Relaxed structures: MgCuAs

One point defect at a time was put into MgCuAs: Mg vacancy (8-fold site); Mg vacancy (9-fold site). The perfect cell has 48 atoms. Its lattice was held, and the atoms relaxed.

MgCuAs (Pnma), relaxed in r2SCAN:
{"group": "Pnma", "cell": {"a": 13.437, "b": 3.96, "c": 7.343}, "sites": [["As", "4c", 0.0004, 0.25, 0.751], ["As", "4c", 0.2466, 0.75, 0.9803], ["Cu", "4c", 0.0668, 0.25, 0.43], ["Cu", "4c", 0.1844, 0.75, 0.3019], ["Mg", "4c", 0.1071, 0.25, 0.0577], ["Mg", "4c", 0.1419, 0.75, 0.673]]}

MgCuAs (Pnma), relaxed in PBEsol:
{"group": "Pnma", "cell": {"a": 13.398, "b": 3.957, "c": 7.29}, "sites": [["As", "4c", 0.001, 0.25, 0.2491], ["As", "4c", 0.2476, 0.25, 0.9797], ["Cu", "4c", 0.0662, 0.75, 0.4304], ["Cu", "4c", 0.1864, 0.25, 0.302], ["Mg", "4c", 0.1082, 0.75, 0.0576], ["Mg", "4c", 0.1405, 0.25, 0.6728]]}

MgCuAs (Pnma), relaxed in r2SCAN+D3(BJ):
{"group": "Pnma", "cell": {"a": 13.325, "b": 3.926, "c": 7.288}, "sites": [["As", "4c", 0.0005, 0.75, 0.7523], ["As", "4c", 0.2467, 0.25, 0.9811], ["Cu", "4c", 0.0662, 0.75, 0.4305], ["Cu", "4c", 0.1852, 0.25, 0.3027], ["Mg", "4c", 0.1073, 0.75, 0.0581], ["Mg", "4c", 0.1417, 0.25, 0.674]]}

A neutral Mg vacancy (8-fold site) in MgCuAs (Pnma), 48-atom cell, relaxed in r2SCAN:
47
Lattice="0 7.9204 0 0 -3.9602 -7.3427 -13.437 0 0" pbc="T T T"
As -3.318 -2.97 -7.163
As -3.29 0.99 -7.17
Mg -12.011 0.99 -6.925
Cu -5.855 -2.97 -6.813
Cu -5.816 0.99 -6.814
Mg -8.752 -2.97 -6.126
Mg -8.667 0.99 -6.117
Cu -4.237 -0.987 -5.868
Cu -4.237 2.967 -5.868
As -13.393 -1.004 -5.477
As -6.732 -0.99 -5.52
As -13.393 2.984 -5.477
As -6.732 2.97 -5.52
Cu -10.943 -1.003 -5.187
Cu -10.943 2.983 -5.187
Mg -1.87 0.99 -4.917
Mg -1.855 4.95 -4.916
Cu -12.507 4.95 -4.26
Cu -12.645 0.99 -4.148
Mg -5.284 0.99 -4.077
Mg -5.27 4.95 -4.092
As -10.069 0.99 -3.85
As -10.052 4.95 -3.825
As -3.404 -0.995 -3.511
As -3.404 2.975 -3.511
Mg -8.193 -0.998 -3.265
Mg -8.193 2.978 -3.265
Cu -0.897 -0.931 -3.151
Cu -0.897 2.911 -3.151
Mg -11.559 -0.942 -2.396
Mg -11.559 2.922 -2.396
Cu -2.478 0.99 -2.194
Cu -2.467 4.95 -2.187
As -0.004 4.95 -1.87
As -6.733 0.99 -1.824
As 0 0.99 -1.756
As -6.682 4.95 -1.843
Cu -9.248 0.99 -1.482
Cu -9.188 4.95 -1.452
Mg -4.784 2.969 -1.247
Mg -4.784 6.931 -1.247
Cu -7.619 2.99 -0.542
Cu -7.619 6.911 -0.542
Mg -1.346 2.938 -0.387
Mg -1.346 6.963 -0.387
As -10.118 2.972 -0.191
As -10.118 6.928 -0.191

A neutral Mg vacancy (8-fold site) in MgCuAs (Pnma), 48-atom cell, relaxed in PBEsol:
47
Lattice="0 7.9131 0 0 -3.9565 -7.2896 -13.3981 0 0" pbc="T T T"
As -3.317 -2.967 -7.115
As -3.293 0.989 -7.125
Mg -11.964 0.989 -6.876
Cu -5.837 -2.967 -6.768
Cu -5.809 0.989 -6.772
Mg -8.694 -2.967 -6.075
Mg -8.633 0.989 -6.073
Cu -4.207 -0.986 -5.832
Cu -4.207 2.964 -5.832
As -6.697 -0.988 -5.484
As -6.697 2.967 -5.484
As -13.327 -1.011 -5.442
As -13.327 2.989 -5.442
Cu -10.883 -1.004 -5.134
Cu -10.883 2.982 -5.134
Mg -1.844 0.989 -4.892
Mg -1.832 4.946 -4.881
Cu -12.466 4.946 -4.217
Cu -12.608 0.989 -4.11
Mg -5.238 4.946 -4.063
Mg -5.257 0.989 -4.048
As -10.052 0.989 -3.822
As -10.028 4.946 -3.786
As -3.38 -0.989 -3.49
As -3.38 2.967 -3.49
Mg -8.178 -0.996 -3.24
Mg -8.178 2.974 -3.24
Cu -0.885 -0.926 -3.131
Cu -0.885 2.904 -3.131
Mg -11.539 -0.947 -2.384
Mg -11.539 2.925 -2.384
Cu -2.478 0.989 -2.182
Cu -2.487 4.946 -2.183
As -0.024 4.946 -1.87
As -6.732 0.989 -1.807
As -6.684 4.946 -1.83
As -0.003 0.989 -1.722
Cu -9.232 0.989 -1.471
Cu -9.19 4.946 -1.429
Mg -4.791 2.964 -1.243
Mg -4.791 6.927 -1.243
Cu -7.603 2.99 -0.532
Cu -7.603 6.902 -0.532
Mg -1.368 2.946 -0.385
Mg -1.368 6.945 -0.385
As -10.095 2.954 -0.183
As -10.095 6.938 -0.183

A neutral Mg vacancy (8-fold site) in MgCuAs (Pnma), 48-atom cell, relaxed in r2SCAN+D3(BJ):
47
Lattice="0 7.8512 0 0 -3.9256 -7.2883 -13.3255 0 0" pbc="T T T"
As -3.29 -2.944 -7.119
As -3.263 0.981 -7.126
Mg -11.908 0.981 -6.873
Cu -5.809 -2.944 -6.768
Cu -5.775 0.981 -6.768
Mg -8.67 -2.944 -6.069
Mg -8.593 0.981 -6.064
Cu -4.192 -0.978 -5.832
Cu -4.192 2.941 -5.832
As -6.678 -0.982 -5.469
As -6.678 2.945 -5.469
As -13.282 -0.997 -5.449
As -13.282 2.96 -5.449
Cu -10.843 -0.997 -5.14
Cu -10.843 2.96 -5.14
Mg -1.851 0.981 -4.889
Mg -1.839 4.907 -4.889
Cu -12.41 4.907 -4.226
Cu -12.536 0.981 -4.114
Mg -5.238 0.981 -4.051
Mg -5.224 4.907 -4.065
As -9.983 0.981 -3.817
As -9.969 4.907 -3.787
As -3.374 -0.985 -3.492
As -3.374 2.947 -3.492
Mg -8.126 -0.989 -3.236
Mg -8.126 2.952 -3.236
Cu -0.881 -0.924 -3.129
Cu -0.881 2.887 -3.129
Mg -11.463 -0.937 -2.373
Mg -11.463 2.9 -2.373
Cu -2.46 0.981 -2.182
Cu -2.458 4.907 -2.18
As -0.003 4.907 -1.85
As -6.676 0.981 -1.821
As -6.629 4.907 -1.838
As -13.312 0.981 -1.723
Cu -9.181 0.981 -1.465
Cu -9.124 4.907 -1.433
Mg -4.749 2.942 -1.247
Mg -4.749 6.872 -1.247
Cu -7.554 2.962 -0.532
Cu -7.554 6.852 -0.532
Mg -1.344 2.916 -0.388
Mg -1.344 6.898 -0.388
As -10.042 2.939 -0.18
As -10.042 6.875 -0.18

A neutral Mg vacancy (9-fold site) in MgCuAs (Pnma), 48-atom cell, relaxed in r2SCAN:
47
Lattice="0 7.9204 0 0 -3.9602 -7.3427 -13.437 0 0" pbc="T T T"
As -3.338 -2.97 -7.162
As -3.3 0.99 -7.189
Mg -11.954 0.99 -6.96
Mg -11.854 -2.97 -6.917
Cu -5.918 -2.97 -6.817
Cu -5.791 0.99 -6.792
Mg -8.631 0.99 -6.106
Cu -4.239 -0.976 -5.852
Cu -4.239 2.956 -5.852
As -6.711 -0.993 -5.556
As -6.711 2.973 -5.556
As -13.422 -0.988 -5.494
As -13.422 2.968 -5.494
Cu -10.905 -0.969 -5.149
Cu -10.905 2.949 -5.149
Mg -1.913 0.99 -4.914
Mg -1.912 4.95 -4.91
Cu -12.525 0.99 -4.186
Cu -12.535 4.95 -4.205
Mg -5.339 0.99 -4.089
Mg -5.334 4.95 -4.092
As -10.027 4.95 -3.927
As -10.026 0.99 -3.809
As -3.404 -0.982 -3.488
As -3.404 2.962 -3.488
Mg -8.179 -1.042 -3.322
Mg -8.179 3.023 -3.322
Cu -0.875 -0.976 -3.138
Cu -0.875 2.956 -3.138
Mg -11.477 -1.059 -2.415
Mg -11.477 3.039 -2.415
Cu -2.46 0.99 -2.172
Cu -2.495 4.95 -2.203
As -13.401 0.99 -1.821
As -6.764 0.99 -1.834
As -6.753 4.95 -1.815
As -0.024 4.95 -1.84
Cu -9.329 4.95 -1.528
Cu -9.242 0.99 -1.404
Mg -4.846 2.96 -1.238
Mg -4.846 6.941 -1.238
Cu -7.646 2.943 -0.518
Cu -7.646 6.957 -0.518
Mg -1.424 2.961 -0.4
Mg -1.424 6.94 -0.4
As -10.097 2.982 -0.155
As -10.097 6.919 -0.155

A neutral Mg vacancy (9-fold site) in MgCuAs (Pnma), 48-atom cell, relaxed in PBEsol:
47
Lattice="0 7.9131 0 0 -3.9565 -7.2896 -13.3981 0 0" pbc="T T T"
As -3.341 -2.967 -7.11
As -3.305 0.989 -7.139
Mg -11.823 -2.967 -6.864
Mg -11.901 0.989 -6.911
Cu -5.888 -2.967 -6.779
Cu -5.788 0.989 -6.745
Mg -8.587 0.989 -6.062
Cu -4.215 -0.972 -5.813
Cu -4.215 2.95 -5.813
As -13.365 -0.987 -5.455
As -6.689 -1.006 -5.52
As -13.365 2.965 -5.455
As -6.689 2.985 -5.52
Cu -10.863 -0.962 -5.103
Cu -10.863 2.94 -5.103
Mg -1.891 0.989 -4.883
Mg -1.89 4.946 -4.876
Cu -12.491 0.989 -4.151
Cu -12.499 4.946 -4.165
Mg -5.317 0.989 -4.066
Mg -5.302 4.946 -4.056
As -9.99 4.946 -3.928
As -10.004 0.989 -3.774
As -3.385 -0.978 -3.465
As -3.385 2.956 -3.465
Mg -8.163 -1.037 -3.287
Mg -8.163 3.015 -3.287
Cu -0.867 -0.976 -3.12
Cu -0.867 2.954 -3.12
Mg -11.452 -1.061 -2.393
Mg -11.452 3.039 -2.393
Cu -2.469 0.989 -2.161
Cu -2.506 4.946 -2.194
As -13.375 0.989 -1.812
As -6.759 0.989 -1.823
As -6.756 4.946 -1.789
As -0.038 4.946 -1.829
Cu -9.335 4.946 -1.518
Cu -9.227 0.989 -1.394
Mg -4.844 2.961 -1.231
Mg -4.844 6.93 -1.231
Cu -7.615 2.937 -0.514
Cu -7.615 6.954 -0.514
Mg -1.437 2.959 -0.399
Mg -1.437 6.932 -0.399
As -10.048 2.969 -0.142
As -10.048 6.922 -0.142

A neutral Mg vacancy (9-fold site) in MgCuAs (Pnma), 48-atom cell, relaxed in r2SCAN+D3(BJ):
47
Lattice="0 7.8512 0 0 -3.9256 -7.2883 -13.3255 0 0" pbc="T T T"
As -3.311 -2.944 -7.117
As -3.276 0.981 -7.143
Mg -11.76 -2.944 -6.86
Mg -11.857 0.981 -6.904
Cu -5.871 -2.944 -6.769
Cu -5.755 0.981 -6.747
Mg -8.56 0.981 -6.049
Cu -4.197 -0.968 -5.817
Cu -4.197 2.931 -5.817
As -13.312 -0.98 -5.464
As -6.663 -0.989 -5.504
As -13.312 2.942 -5.464
As -6.663 2.952 -5.504
Cu -10.807 -0.958 -5.104
Cu -10.807 2.92 -5.104
Mg -1.895 0.981 -4.888
Mg -1.892 4.907 -4.883
Cu -12.431 4.907 -4.169
Cu -12.429 0.981 -4.15
Mg -5.29 0.981 -4.063
Mg -5.285 4.907 -4.062
As -9.932 4.907 -3.906
As -9.943 0.981 -3.768
As -3.376 -0.973 -3.471
As -3.376 2.936 -3.471
Mg -8.11 -1.029 -3.288
Mg -8.11 2.992 -3.288
Cu -0.863 -0.967 -3.119
Cu -0.863 2.93 -3.119
Mg -11.382 -1.048 -2.39
Mg -11.382 3.011 -2.39
Cu -2.451 0.981 -2.165
Cu -2.482 4.907 -2.194
As -13.288 0.981 -1.797
As -6.705 0.981 -1.83
As -6.694 4.907 -1.808
As -0.02 4.907 -1.82
Cu -9.255 4.907 -1.515
Cu -9.172 0.981 -1.382
Mg -4.807 2.934 -1.238
Mg -4.807 6.88 -1.238
Cu -7.577 2.918 -0.508
Cu -7.577 6.896 -0.508
Mg -1.417 2.935 -0.402
Mg -1.417 6.879 -0.402
As -10.012 2.956 -0.145
As -10.012 6.858 -0.145
